Trigonal Y2AlC from first principles

Y2AlC was modelled from Y2SnC (R-3m) by replacing Sn by Al.

How was it computed?
r2SCAN: meta-GGA DFT (our DFT code), gave the structure
HSE06: hybrid DFT (our DFT code), relaxed for itself
PBEsol: plane-wave DFT (our DFT code), relaxed for itself

Computing times, on virtual CPUs of a shared AMD EPYC server
Method | k-points | One run
r2SCAN (our DFT code) | 11×11×11 | 46 s on 1 CPU
r2SCAN (GPAW) | 11×11×11 | not given
PBEsol (our DFT code) | 11×11×11 | 24 s on 1 CPU
rMS-RPBEl (VASP) | 11×11×11 | not given
r2SCAN+SOC (our DFT code) | 11×11×11 | 77 s on 1 CPU
HSE06 (our DFT code) | 9×9×9 | 35 s on 4 CPUs
One run is the wall time to compute the 4-atom cell from scratch, at fixed geometry with those k-points, plus any analysis of its bands, orbitals and charges, which differs between methods.

A machine-learned potential finds that this structure, once disturbed, distorts and gains at least 19 meV per atom. The formation energy's elemental references include diamond-cubic C. HSE06 tends to make a metal's bands too wide and its moments too large, so a GGA is often nearer to measurement. The density of states is a broadened average over interpolated bands, and can be 20% or more from the value at the Fermi level itself.

Where are the atoms?
The crystal is trigonal (R-3m). Its primitive cell in extended XYZ format, in Å:
4
Lattice="-3.5777 0 0 1.7889 -3.0984 0 1.7889 1.0328 7.9054" pbc="T T T"
C 1.789 -1.033 3.953
Y 0 0 5.316
Y 0 -2.066 2.59
Al 0 0 0

What does the calculation predict?
Property | Method and value
Formation energy (eV/atom) | r2SCAN gives −0.386, HSE06 gives −0.359, PBEsol gives −0.284
Volume per atom (Å³) | r2SCAN gives 21.91, HSE06 gives 22.00, PBEsol gives 21.08
Bulk modulus (GPa) | PBEsol gives 70
Density of states at E_F (states/eV per atom) | r2SCAN gives 0.62, HSE06 gives 0.47, PBEsol gives 0.75
Shear modulus (GPa) | PBEsol gives 36
Debye temperature from elasticity (K) | PBEsol gives 347

It has no band gap in r2SCAN, and the states at the Fermi level are mainly Al p and Y d. It has none in HSE06 either.

What is known of its stability?
At 0 K, PBEsol finds no imaginary vibration at the zone centre, though the machine-learned potential PET-OMat-S finds it unstable, with imaginary vibration in a supercell of 16 atoms (down to 90i cm⁻¹).